Relaxed structures: In2AsSb

Films of In2AsSb with (11-20) faces were cut to different thicknesses. Each has the bulk's composition, and bare surfaces. Indices refer to the conventional cell of the ordered crystal (R3m). On the cubic axes of the simpler crystal in which As and Sb aren't told apart, (11-20) is of the type {110}. The in-plane lattice was held at the bulk's, and all atoms relaxed.

The (11-20) surface of In2AsSb (R3m), 4.5 Å film, relaxed in PBEsol:
16
Lattice="14.7812 -0.0052 0 -1.3443 7.6106 0 0 0 15.2303" pbc="T T F"
Sb 0.822 1.581 6.073
Sb 11.458 3.609 6.055
As 7.444 5.499 6.336
As 3.525 7.295 6.351
In 3.366 1.626 7.285
In 14.012 3.581 7.25
In 9.866 5.545 7.337
In 5.94 7.392 7.36
In 10.539 1.74 7.893
In 6.612 3.587 7.87
In 2.694 5.431 7.945
In 13.34 7.386 7.98
As 8.117 1.694 8.894
As 4.198 3.49 8.88
Sb 0.15 5.387 9.157
Sb 10.786 7.414 9.176

The (11-20) surface of In2AsSb (R3m), 6.7 Å film, relaxed in PBEsol:
24
Lattice="14.7812 -0.0052 0 -1.3443 7.6106 0 0 0 17.4606" pbc="T T F"
Sb 0.766 1.363 6.117
Sb 11.296 3.23 6.122
As 7.275 5.216 6.358
As 3.437 7.14 6.356
In 13.994 3.575 6.847
In 9.821 5.48 6.896
In 3.426 1.697 6.976
In 5.957 7.393 7.012
In 0.181 0.359 8.73
As 8.095 1.648 8.73
In 10.716 2.207 8.73
As 4.181 3.543 8.73
In 6.815 4.041 8.73
Sb 0.156 5.45 8.73
In 2.967 5.974 8.73
Sb 10.815 7.372 8.73
In 5.957 7.393 10.449
In 3.426 1.697 10.484
In 13.994 3.575 10.614
In 9.821 5.48 10.565
As 7.275 5.216 11.102
As 3.437 7.14 11.105
Sb 0.766 1.363 11.343
Sb 11.296 3.23 11.338

The (11-20) surface of In2AsSb (R3m), 8.9 Å film, relaxed in PBEsol:
32
Lattice="14.7812 -0.0052 0 -1.3443 7.6106 0 0 0 19.6908" pbc="T T F"
Sb 0.811 1.396 6.025
Sb 11.302 3.26 6.008
As 7.251 5.228 6.378
As 3.448 7.156 6.399
In 13.963 3.489 6.929
In 9.786 5.398 7.006
In 3.39 1.645 7.149
In 5.927 7.347 7.209
In 0.089 0.179 8.473
In 10.68 2.073 8.503
In 6.778 3.94 8.642
In 2.891 5.839 8.626
Sb 0.106 5.345 8.812
Sb 10.761 7.278 8.812
As 8.085 1.6 8.853
As 4.163 3.478 8.858
As 7.412 5.405 10.838
As 3.491 7.283 10.833
Sb 0.778 1.54 10.879
Sb 11.433 3.473 10.879
In 7.45 0.135 11.049
In 3.563 2.034 11.065
In -0.583 3.984 11.217
In 10.007 5.879 11.188
In 6.6 3.542 12.481
In 2.718 5.45 12.541
In 10.458 1.593 12.685
In 13.291 7.294 12.762
As 7.924 1.423 13.313
As 4.12 3.351 13.292
Sb 0.139 5.201 13.666
Sb 10.63 7.065 13.683

The (11-20) surface of In2AsSb (R3m), 11.2 Å film, relaxed in PBEsol:
40
Lattice="14.7812 -0.0052 0 -1.3443 7.6106 0 0 0 21.9211" pbc="T T F"
Sb 11.268 3.177 6.029
Sb 0.801 1.335 6.052
As 7.208 5.169 6.43
As 3.416 7.114 6.455
In 13.951 3.455 6.85
In 9.763 5.352 6.928
In 3.38 1.631 7.143
In 5.905 7.316 7.198
In 0.099 0.176 8.544
In 10.664 2.057 8.569
In 6.777 3.942 8.747
Sb 0.121 5.341 8.673
In 2.905 5.851 8.735
Sb 10.761 7.266 8.67
As 8.067 1.588 8.817
As 4.165 3.48 8.83
In 7.462 0.115 10.961
Sb 0.779 1.491 10.961
In 3.567 2.003 10.961
Sb 11.371 3.396 10.961
In -0.645 3.913 10.961
As 7.365 5.342 10.961
In 9.976 5.829 10.961
As 3.488 7.234 10.961
As 8.067 1.588 13.104
As 4.165 3.48 13.092
In 6.777 3.942 13.174
Sb 0.121 5.341 13.248
In 2.905 5.851 13.186
Sb 10.761 7.266 13.251
In 0.099 0.176 13.377
In 10.664 2.057 13.352
In 5.905 7.316 14.723
In 3.38 1.631 14.778
In 9.763 5.352 14.993
In 13.951 3.455 15.071
As 7.208 5.169 15.491
As 3.416 7.114 15.466
Sb 0.801 1.335 15.869
Sb 11.268 3.177 15.892
